Computed properties of LiBaBiI6 (P312)

LiBaBiI6 was derived from LiBaBiCl6 (P312) by replacing Cl by I.

Method
VASP relaxed the cell in PBEsol, with PBE PAW potentials (Li_sv, I, Ba_sv_GW, Bi_d), a 520 eV cutoff, Gaussian smearing of 0.02 eV. That geometry also served for the hybrid HSE06 (VASP). A copy was also relaxed with the machine-learned potential SevenNet-l3i5 and r2SCAN (GPAW).

Computing times, on virtual CPUs of a shared AMD EPYC server
Method | k-points | One run
PBEsol (VASP) | 4×4×4 | not given
r2SCAN (GPAW) | 4×4×4 | 4.6 min on 2 CPUs
HSE06 (VASP) | 3×3×2 | not given
DD-r2SCANH (VASP) | 3×3×2 | not given
SevenNet-l3i5 | n/a | under 1 s on 1 CPU
One run is the wall time to compute the 9-atom cell from scratch, at fixed geometry with those k-points, plus any analysis of its bands, orbitals and charges, which differs between methods. One run of DD-r2SCANH (VASP) leaves out the run for its permittivity.

Spin-orbit coupling is left out of the properties listed below, though the crystal holds Bi and I. The formation energy's elemental references include the I2 molecule.

Structure
data_LiBaBiI6
_symmetry_space_group_name_H-M 'P312'
_symmetry_Int_Tables_number 149
_cell_length_a 7.711
_cell_length_b 7.711
_cell_length_c 7.311
_cell_angle_alpha 90
_cell_angle_beta 90
_cell_angle_gamma 120
loop_
_atom_site_label
_atom_site_fract_x
_atom_site_fract_y
_atom_site_fract_z
Li1 0 0 0
I1 0.3206 0.2947 0.2372
Ba1 0.3333 0.6667 0.5
Bi1 0.6667 0.3333 0

Ba has 6 I at 3.41 Å; Li has 6 I at 2.94 Å; Bi has 6 I at 3.07 Å.

Properties
Property | PBEsol | HSE06 | SevenNet-l3i5 | r2SCAN
Band gap (eV) | 2.56 | 3.39 | n/a | 2.97
Formation energy (eV/atom) | −1.237 | n/a | −1.184 | −1.364
Volume per atom (Å³) | 41.83 | n/a | 45.43 | 44.35
Bulk modulus (GPa) | 18 | n/a | 13 | 17
Harmonic-mean electron mass (m_e) | 0.586 | n/a | n/a | 0.686
Shear modulus (GPa) | 6 | n/a | 5 | 6

In PBEsol the valence edge is mainly I p; the conduction edge is mainly Bi p and I p.

Stability
At 0 K, PBEsol finds no imaginary vibration at the zone centre.